Relaxed structures: TaC

One point defect at a time was put into TaC: C vacancy (site 2 of 2); C interstitial; Ta interstitial. The perfect cell has 32 atoms. Its lattice was held, and the atoms relaxed.

A neutral C interstitial in TaC (P63mc), 32-atom cell, relaxed in PBEsol (VASP):
33
Lattice="3.3988 -5.8869 0 -6.7977 0 0 0 0 -10.9925" pbc="T T T"
C 3.375 -5.868 -10.985
C -1.728 -2.932 -10.985
C 1.67 -2.926 -10.966
Ta -3.172 -0.131 -9.044
Ta -3.316 -5.858 -8.89
Ta -1.683 -3.03 -8.89
Ta 1.516 -2.838 -8.884
C 0.005 -4.174 -8.366
C -4.88 -0.861 -8.366
C -3.504 -3.864 -8.289
C -1.578 -1.051 -8.143
C -0.374 -1.746 -7.593
Ta -0.111 -3.77 -6.318
Ta -5.288 -0.962 -6.318
Ta -3.484 -3.875 -6.215
Ta -1.76 -0.946 -6.036
C -0.161 -5.794 -5.595
C 1.61 -2.892 -5.523
C 3.317 -5.782 -5.42
C -1.831 -2.925 -5.42
Ta -0.084 -5.838 -3.507
Ta 3.32 -5.838 -3.363
Ta -1.781 -2.899 -3.363
Ta 1.62 -2.898 -3.427
C -1.749 -4.877 -2.767
C 1.59 -4.855 -2.797
C -3.497 -1.893 -2.797
C -0.06 -1.928 -2.763
Ta -1.723 -4.892 -0.723
Ta 1.7 -4.859 -0.748
Ta -3.439 -1.986 -0.748
Ta -0.028 -1.946 -0.686
C -3.381 -0.01 -0.118

A neutral Ta interstitial in TaC (P63mc), 32-atom cell, relaxed in PBEsol (VASP):
{"group": "P3m1", "cell": {"a": 6.798, "c": 10.993}, "sites": [["C", "1a", 0, 0, 0.2645], ["C", "1b", "1/3", "2/3", 0.7415], ["C", "1c", "2/3", "1/3", 0.015], ["C", "1c", "2/3", "1/3", 0.4439], ["C", "3d", 0.0187, 0.5093, 0.2481], ["C", "3d", 0.1529, 0.3057, 0.515], ["C", "3d", 0.1595, 0.319, 0.0056], ["C", "3d", 0.3261, 0.1631, 0.7495], ["Ta", "1a", 0, 0, 0.08], ["Ta", "1a", 0, 0, 0.6598], ["Ta", "1b", "1/3", "2/3", 0.5566], ["Ta", "1c", "2/3", "1/3", 0.2602], ["Ta", "1c", "2/3", "1/3", 0.8088], ["Ta", "3d", 0.0077, 0.5038, 0.0602], ["Ta", "3d", 0.1692, 0.3383, 0.3211], ["Ta", "3d", 0.1766, 0.3531, 0.8214], ["Ta", "3d", 0.3884, 0.1942, 0.5524]]}
